Computed properties of Mg3Pt2Au (P4/mmm)

Mg3Pt2Au was modelled from Sc3Pt2Au (P4/mmm) by replacing Sc by Mg.

Method
r2SCAN: meta-GGA DFT (our DFT code), gave the structure
HSE06: hybrid DFT (our DFT code), relaxed for itself
PBEsol: plane-wave DFT (our DFT code), relaxed for itself
PET-OMat-S: machine-learned potential, relaxed for itself

Computing times, on virtual CPUs of a shared AMD EPYC server
Method | k-points | One run
r2SCAN (our DFT code) | 11×11×4 | 39 s on 1 CPU
r2SCAN (VASP) | 11×11×4 | not given
PBEsol (our DFT code) | 11×11×4 | 26 s on 1 CPU
revTPSS (VASP) | 11×11×4 | not given
OFR2 (VASP) | 11×11×4 | not given
HSE06 (our DFT code) | 9×9×3 | 51 s on 2 CPUs
PET-OMat-S | n/a | under 1 s on 1 CPU
One run is the wall time to compute the 6-atom cell from scratch, at fixed geometry with those k-points, plus any analysis of its bands, orbitals and charges, which differs between methods.

HSE06 tends to make a metal's bands too wide and its moments too large, so a GGA is often nearer to measurement. The density of states is a broadened average over interpolated bands, and can be 20% or more from the value at the Fermi level itself.

Structure
The crystal is tetragonal (P4/mmm). Its primitive cell in extended XYZ format, in Å:
6
Lattice="3.0359 0 0 0 3.0359 0 0 0 10.4972" pbc="T T T"
Mg 0 0 0
Mg 0 0 3.37
Mg 0 0 7.128
Pt 1.518 1.518 1.701
Pt 1.518 1.518 8.796
Au 1.518 1.518 5.249

Properties
Property | r2SCAN | HSE06 | PBEsol | PET-OMat-S
Formation energy (eV/atom) | −0.804 | −0.842 | −0.738 | −0.769
Volume per atom (Å³) | 16.12 | 16.22 | 15.97 | 16.53
Bulk modulus (GPa) | n/a | n/a | 119 | 108
Density of states at E_F (states/eV per atom) | 0.24 | 0.21 | 0.25 | n/a
Shear modulus (GPa) | n/a | n/a | 52 | 43
Debye temperature from elasticity (K) | n/a | n/a | 282 | 259
Highest phonon at Γ (cm⁻¹) | n/a | 318 | 315 | 302

It has no band gap in r2SCAN. It has none in HSE06 either.

Stability
At 0 K, PBEsol finds no imaginary vibration at the zone centre.